Relaxed structures: Hf2ZrAl

In Hf2ZrAl, every Zr atom was replaced by Ti, Nb or Ta. Each began in the structure of Hf2ZrAl, and the atoms and the lattice relaxed within its symmetry.

Hf2ZrAl (P4/mmm), relaxed in rev-vdW-DF2 (VASP):
{"group": "P4/mmm", "cell": {"a": 4.317, "c": 4.331}, "sites": [["Al", "1c", 0.5, 0.5, 0], ["Hf", "2e", 0, 0.5, 0.5], ["Zr", "1a", 0, 0, 0]]}

Hf2ZrAl (P4/mmm), relaxed in SCAN+rVV10 (VASP):
{"group": "P4/mmm", "cell": {"a": 4.29, "c": 4.326}, "sites": [["Al", "1c", 0.5, 0.5, 0], ["Hf", "2e", 0, 0.5, 0.5], ["Zr", "1a", 0, 0, 0]]}

Hf2ZrAl (P4/mmm), relaxed in SCAN (VASP):
{"group": "P4/mmm", "cell": {"a": 4.297, "c": 4.333}, "sites": [["Al", "1c", 0.5, 0.5, 0], ["Hf", "2e", 0, 0.5, 0.5], ["Zr", "1a", 0, 0, 0]]}

Hf2TiAl (P4/mmm), relaxed in PBEsol (our DFT code):
{"group": "P4/mmm", "cell": {"a": 4.222, "c": 4.147}, "sites": [["Al", "1c", 0.5, 0.5, 0], ["Hf", "2e", 0, 0.5, 0.5], ["Ti", "1a", 0, 0, 0]]}

Hf2TiAl (P4/mmm), relaxed in rev-vdW-DF2 (VASP):
{"group": "P4/mmm", "cell": {"a": 4.244, "c": 4.164}, "sites": [["Al", "1c", 0.5, 0.5, 0], ["Hf", "2e", 0, 0.5, 0.5], ["Ti", "1a", 0, 0, 0]]}

Hf2TiAl (P4/mmm), relaxed in SCAN+rVV10 (VASP):
{"group": "P4/mmm", "cell": {"a": 4.208, "c": 4.167}, "sites": [["Al", "1c", 0.5, 0.5, 0], ["Hf", "2e", 0, 0.5, 0.5], ["Ti", "1a", 0, 0, 0]]}

Hf2TiAl (P4/mmm), relaxed in SCAN (VASP):
{"group": "P4/mmm", "cell": {"a": 4.217, "c": 4.165}, "sites": [["Al", "1c", 0.5, 0.5, 0], ["Hf", "2e", 0, 0.5, 0.5], ["Ti", "1a", 0, 0, 0]]}

Hf2NbAl (P4/mmm), relaxed in rev-vdW-DF2 (VASP):
{"group": "P4/mmm", "cell": {"a": 4.407, "c": 3.922}, "sites": [["Al", "1c", 0.5, 0.5, 0], ["Hf", "2e", 0, 0.5, 0.5], ["Nb", "1a", 0, 0, 0]]}

Hf2NbAl (P4/mmm), relaxed in SCAN+rVV10 (VASP):
{"group": "P4/mmm", "cell": {"a": 4.399, "c": 3.879}, "sites": [["Al", "1c", 0.5, 0.5, 0], ["Hf", "2e", 0, 0.5, 0.5], ["Nb", "1a", 0, 0, 0]]}

Hf2NbAl (P4/mmm), relaxed in SCAN (VASP):
{"group": "P4/mmm", "cell": {"a": 4.38, "c": 3.948}, "sites": [["Al", "1c", 0.5, 0.5, 0], ["Hf", "2e", 0, 0.5, 0.5], ["Nb", "1a", 0, 0, 0]]}

Hf2TaAl (P4/mmm), relaxed in PBEsol (our DFT code):
{"group": "P4/mmm", "cell": {"a": 4.327, "c": 4.013}, "sites": [["Al", "1c", 0.5, 0.5, 0], ["Hf", "2e", 0, 0.5, 0.5], ["Ta", "1a", 0, 0, 0]]}

Hf2TaAl (P4/mmm), relaxed in rev-vdW-DF2 (VASP):
{"group": "P4/mmm", "cell": {"a": 4.338, "c": 4.056}, "sites": [["Al", "1c", 0.5, 0.5, 0], ["Hf", "2e", 0, 0.5, 0.5], ["Ta", "1a", 0, 0, 0]]}

Hf2TaAl (P4/mmm), relaxed in SCAN+rVV10 (VASP):
{"group": "P4/mmm", "cell": {"a": 4.312, "c": 4.012}, "sites": [["Al", "1c", 0.5, 0.5, 0], ["Hf", "2e", 0, 0.5, 0.5], ["Ta", "1a", 0, 0, 0]]}

Hf2TaAl (P4/mmm), relaxed in SCAN (VASP):
{"group": "P4/mmm", "cell": {"a": 4.318, "c": 4.017}, "sites": [["Al", "1c", 0.5, 0.5, 0], ["Hf", "2e", 0, 0.5, 0.5], ["Ta", "1a", 0, 0, 0]]}

Hf2NbAl (P4/mmm), held on the lattice of Hf2ZrAl, relaxed in r2SCAN (our DFT code):
{"group": "P4/mmm", "cell": {"a": 4.339, "c": 4.342}, "sites": [["Al", "1c", 0.5, 0.5, 0], ["Hf", "2e", 0, 0.5, 0.5], ["Nb", "1a", 0, 0, 0]]}

Hf2NbAl (P4/mmm), held on the lattice of Hf2ZrAl, relaxed in PBEsol (our DFT code):
{"group": "P4/mmm", "cell": {"a": 4.296, "c": 4.306}, "sites": [["Al", "1c", 0.5, 0.5, 0], ["Hf", "2e", 0, 0.5, 0.5], ["Nb", "1a", 0, 0, 0]]}

Hf2NbAl (P4/mmm), held on the lattice of Hf2ZrAl, relaxed in rev-vdW-DF2 (VASP):
{"group": "P4/mmm", "cell": {"a": 4.317, "c": 4.331}, "sites": [["Al", "1c", 0.5, 0.5, 0], ["Hf", "2e", 0, 0.5, 0.5], ["Nb", "1a", 0, 0, 0]]}

Hf2NbAl (P4/mmm), held on the lattice of Hf2ZrAl, relaxed in SCAN+rVV10 (VASP):
{"group": "P4/mmm", "cell": {"a": 4.29, "c": 4.326}, "sites": [["Al", "1c", 0.5, 0.5, 0], ["Hf", "2e", 0, 0.5, 0.5], ["Nb", "1a", 0, 0, 0]]}

Hf2NbAl (P4/mmm), held on the lattice of Hf2ZrAl, relaxed in SCAN (VASP):
{"group": "P4/mmm", "cell": {"a": 4.297, "c": 4.333}, "sites": [["Al", "1c", 0.5, 0.5, 0], ["Hf", "2e", 0, 0.5, 0.5], ["Nb", "1a", 0, 0, 0]]}
